Relaxed structures: HfTe2

Films of HfTe2 with (001) faces were cut to different thicknesses. Each has the bulk's composition, and bare surfaces. The in-plane lattice was held at the bulk's, and all atoms relaxed.

HfTe2 (Fd-3m), relaxed in PBEsol:
{"group": "Fd-3m", "origin": 2, "cell": {"a": 11.23}, "sites": [["Hf", "16c", 0, 0, 0], ["Te", "32e", 0.0051, 0.0051, 0.7449]]}

The (001) surface of HfTe2 (Fd-3m), 5.6 Å film, relaxed in r2SCAN:
12
Lattice="8.1621 0 0 0 8.1621 0 0 0 15.9202" pbc="T T F"
Te 1.875 0 6.263
Te 6.287 0 6.263
Te 1.999 4.081 6.383
Te 6.163 4.081 6.383
Hf 0 2.242 6.913
Hf 0 5.92 6.913
Hf 2.242 0 9.007
Hf 5.92 0 9.007
Te 4.081 1.999 9.537
Te 4.081 6.163 9.537
Te 0 1.875 9.658
Te 0 6.287 9.658

The (001) surface of HfTe2 (Fd-3m), 5.6 Å film, relaxed in PBEsol:
12
Lattice="7.943 0 0 0 7.943 0 0 0 15.9202" pbc="T T F"
Te 1.857 0 6.243
Te 6.086 0 6.243
Te 2.019 3.971 6.417
Te 5.924 3.971 6.417
Hf 0 2.181 6.942
Hf 0 5.762 6.942
Hf 2.181 0 8.978
Hf 5.762 0 8.978
Te 3.971 2.019 9.503
Te 3.971 5.924 9.503
Te 0 1.857 9.677
Te 0 6.086 9.677

The (001) surface of HfTe2 (Fd-3m), 8.4 Å film, relaxed in r2SCAN:
18
Lattice="8.1621 0 0 0 8.1621 0 0 0 18.7343" pbc="T T F"
Te 1.966 4.081 6.234
Te 6.196 4.081 6.234
Te 1.92 0 6.473
Te 6.242 0 6.473
Hf 0 2.199 6.834
Hf 0 5.963 6.834
Te 4.081 2.067 9.128
Te 4.081 6.095 9.128
Hf 2.041 0 9.367
Hf 6.122 0 9.367
Te 0 2.067 9.606
Te 0 6.095 9.606
Hf 4.081 2.199 11.9
Hf 4.081 5.963 11.9
Te 2.161 0 12.261
Te 6.001 0 12.261
Te 2.115 4.081 12.5
Te 6.047 4.081 12.5

The (001) surface of HfTe2 (Fd-3m), 8.4 Å film, relaxed in PBEsol:
18
Lattice="7.943 0 0 0 7.943 0 0 0 18.7343" pbc="T T F"
Te 1.979 3.971 6.289
Te 5.964 3.971 6.289
Te 1.928 0 6.498
Te 6.015 0 6.498
Hf 0 2.129 6.887
Hf 0 5.814 6.887
Te 3.971 2.074 9.095
Te 3.971 5.869 9.095
Hf 1.986 0 9.367
Hf 5.957 0 9.367
Te 0 2.074 9.64
Te 0 5.869 9.64
Hf 3.971 2.129 11.847
Hf 3.971 5.814 11.847
Te 2.043 0 12.236
Te 5.9 0 12.236
Te 1.992 3.971 12.446
Te 5.951 3.971 12.446

The (001) surface of HfTe2 (Fd-3m), 11.3 Å film, relaxed in r2SCAN:
24
Lattice="8.1621 0 0 0 8.1621 0 0 0 21.5483" pbc="T T F"
Te 1.979 4.081 6.224
Te 6.183 4.081 6.224
Te 1.931 0 6.42
Te 6.231 0 6.42
Hf 0 2.2 6.775
Hf 0 5.962 6.775
Hf 2.113 0 9.293
Hf 6.049 0 9.293
Te 4.081 2.08 9.313
Te 4.081 6.082 9.313
Te 0 2.026 9.525
Te 0 6.136 9.525
Te 2.055 4.081 12.024
Te 6.107 4.081 12.024
Te 2.001 0 12.235
Te 6.161 0 12.235
Hf 4.081 1.968 12.256
Hf 4.081 6.194 12.256
Hf 1.881 4.081 14.774
Hf 6.281 4.081 14.774
Te 4.081 2.15 15.128
Te 4.081 6.012 15.128
Te 0 2.102 15.325
Te 0 6.06 15.325

The (001) surface of HfTe2 (Fd-3m), 11.3 Å film, relaxed in PBEsol:
24
Lattice="7.943 0 0 0 7.943 0 0 0 21.5483" pbc="T T F"
Te 1.995 3.971 6.367
Te 5.948 3.971 6.367
Te 1.944 0 6.506
Te 5.999 0 6.506
Hf 0 2.114 6.869
Hf 0 5.829 6.869
Te 3.971 2.095 9.284
Te 3.971 5.848 9.284
Hf 2.06 0 9.378
Hf 5.883 0 9.378
Te 0 2.024 9.604
Te 0 5.919 9.604
Te 1.948 3.971 11.944
Te 5.995 3.971 11.944
Hf 3.971 1.912 12.17
Hf 3.971 6.031 12.17
Te 1.877 0 12.264
Te 6.066 0 12.264
Hf 1.858 3.971 14.68
Hf 6.085 3.971 14.68
Te 3.971 2.028 15.042
Te 3.971 5.915 15.042
Te 0 1.976 15.182
Te 0 5.967 15.182

The (001) surface of HfTe2 (Fd-3m), 14.1 Å film, relaxed in r2SCAN:
30
Lattice="8.1621 0 0 0 8.1621 0 0 0 24.3624" pbc="T T F"
Te 1.977 4.081 6.184
Te 6.185 4.081 6.184
Te 1.929 0 6.381
Te 6.233 0 6.381
Hf 0 2.199 6.741
Hf 0 5.963 6.741
Hf 2.106 0 9.255
Hf 6.056 0 9.255
Te 4.081 2.087 9.263
Te 4.081 6.075 9.263
Te 0 2.037 9.496
Te 0 6.125 9.496
Te 2.037 0 12.167
Te 6.125 0 12.167
Hf 4.081 2.041 12.181
Te 2.037 4.081 12.195
Te 6.125 4.081 12.195
Hf 4.081 6.122 12.181
Te 0 2.044 14.867
Te 0 6.118 14.867
Te 4.081 1.994 15.1
Hf 2.106 4.081 15.107
Hf 6.056 4.081 15.107
Te 4.081 6.168 15.1
Hf 0 1.882 17.621
Hf 0 6.28 17.621
Te 1.929 4.081 17.982
Te 6.233 4.081 17.982
Te 1.977 0 18.179
Te 6.185 0 18.179

The (001) surface of HfTe2 (Fd-3m), 14.1 Å film, relaxed in PBEsol:
30
Lattice="7.943 0 0 0 7.943 0 0 0 24.3624" pbc="T T F"
Te 1.994 3.971 6.343
Te 5.949 3.971 6.343
Te 1.942 0 6.494
Te 6.001 0 6.494
Hf 0 2.12 6.865
Hf 0 5.823 6.865
Te 3.971 2.099 9.296
Te 3.971 5.844 9.296
Hf 2.056 0 9.357
Hf 5.887 0 9.357
Te 0 2.035 9.606
Te 0 5.908 9.606
Te 1.916 3.971 12.139
Te 6.027 3.971 12.139
Te 1.916 0 12.224
Te 6.027 0 12.224
Hf 3.971 1.986 12.181
Hf 3.971 5.957 12.181
Te 0 1.936 14.756
Te 0 6.006 14.756
Hf 2.056 3.971 15.005
Hf 5.887 3.971 15.005
Te 3.971 1.872 15.066
Te 3.971 6.071 15.066
Hf 0 1.852 17.498
Hf 0 6.091 17.498
Te 1.942 3.971 17.868
Te 6.001 3.971 17.868
Te 1.994 0 18.019
Te 5.949 0 18.019
